Relaxed structures: Hf2WTiO8

In Hf2WTiO8, one O atom in 16 (site 6 of 8) was replaced by N or Cl. All runs used one cell of 24 atoms, in which the atoms and the lattice relaxed.

Hf2WTiO8 (Pm), spin-polarized, relaxed in r2SCAN:
{"group": "Pm", "cell": {"a": 4.74, "b": 3.17, "c": 9.425, "beta": 90.26}, "sites": [["Hf", "1a", 0.498, 0, 0.2589], ["Hf", "1b", 0.9977, 0.5, 0.9968], ["O", "1a", 0.1972, 0, 0.0942], ["O", "1a", 0.1973, 0, 0.6033], ["O", "1a", 0.798, 0, 0.891], ["O", "1a", 0.8165, 0, 0.4134], ["O", "1b", 0.3003, 0.5, 0.3555], ["O", "1b", 0.319, 0.5, 0.8409], ["O", "1b", 0.6905, 0.5, 0.6515], ["O", "1b", 0.6976, 0.5, 0.1546], ["Ti", "1b", 0.9925, 0.5, 0.5008], ["W", "1a", 0.4954, 0, 0.739]]}

N substituting for O (site 6 of 8) in Hf2WTiO8 (Pm), 1 in 16, spin-polarized, relaxed in r2SCAN:
24
Lattice="-4.7502 3.1415 -0.004 4.7502 3.1415 0.004 -0.008 -3.1415 -9.4886" pbc="T T T"
O -0.936 0 -8.564
O 3.812 0 -8.587
O 1.43 -1.582 -8.006
O 1.43 1.582 -8.006
Hf 2.409 0 -7.082
Hf -2.355 0 -7.034
O -1.412 1.584 -6.113
O 3.338 1.558 -6.109
O 0.876 0 -5.584
O 0.874 3.142 -5.552
Ti 0.047 1.549 -4.76
Ti -4.703 1.592 -4.764
N -0.977 0 -3.78
O -0.984 3.142 -3.751
O -3.346 1.586 -3.304
O 1.404 1.556 -3.3
W -2.37 3.142 -2.486
W 2.489 3.142 -2.535
O -1.539 1.575 -1.462
O -1.539 4.708 -1.462
O -3.782 3.142 -1.034
O 0.938 3.142 -1.012
Hf 0.028 1.585 -0.044
Hf 0.028 4.698 -0.044

N substituting for O (site 6 of 8) in Hf2WTiO8 (Pm), 1 in 16, spin-polarized, relaxed in PBEsol:
24
Lattice="-4.7658 3.0873 -0.0076 4.7658 3.0873 0.0076 -0.0151 -3.0873 -9.5244" pbc="T T T"
O -0.939 0 -8.584
O 3.816 0 -8.611
O 1.43 -1.559 -8.039
O 1.43 1.559 -8.039
Hf -2.363 0 -7.056
Hf 2.413 0 -7.116
O 3.353 1.524 -6.119
O -1.413 1.563 -6.127
O 0.881 0 -5.619
O 0.885 3.087 -5.581
Ti 0.042 -1.517 -4.786
Ti 0.042 1.517 -4.786
N -0.983 0 -3.802
O -0.993 3.087 -3.779
O -3.399 1.548 -3.32
O 1.367 1.54 -3.312
W -2.359 3.087 -2.506
W 2.489 3.087 -2.543
O -1.547 1.552 -1.442
O -1.547 4.623 -1.442
O -3.793 3.087 -1.053
O 0.949 3.087 -1.021
Hf 0.038 1.554 -0.042
Hf 0.038 4.62 -0.042

Cl substituting for O (site 6 of 8) in Hf2WTiO8 (Pm), 1 in 16, spin-polarized, relaxed in PBEsol:
24
Lattice="-4.7973 3.1889 0.1074 4.7973 3.1889 -0.1074 0.2152 -3.1889 -9.5402" pbc="T T T"
Hf 0.181 -1.653 -9.531
Hf 0.181 1.653 -9.531
O 4.018 0 -8.738
O -0.653 0 -8.578
O 1.696 -1.643 -8.133
O 1.696 1.643 -8.133
Hf -2.037 0 -7.071
Hf 2.444 0 -7.098
O 3.609 1.521 -6.292
O -1.188 1.668 -6.184
O 1.051 0 -5.668
O 1.267 3.189 -5.722
Ti 0.236 1.816 -4.855
Ti 0.236 4.562 -4.855
Cl -0.871 0 -3.754
O -0.853 3.189 -3.776
O 1.521 1.578 -3.33
O -3.276 1.611 -3.223
W -2.317 3.189 -2.433
W 2.185 3.189 -2.316
O -1.619 1.588 -1.414
O -1.619 4.79 -1.414
O -3.872 3.189 -0.954
O 0.779 3.189 -1.02
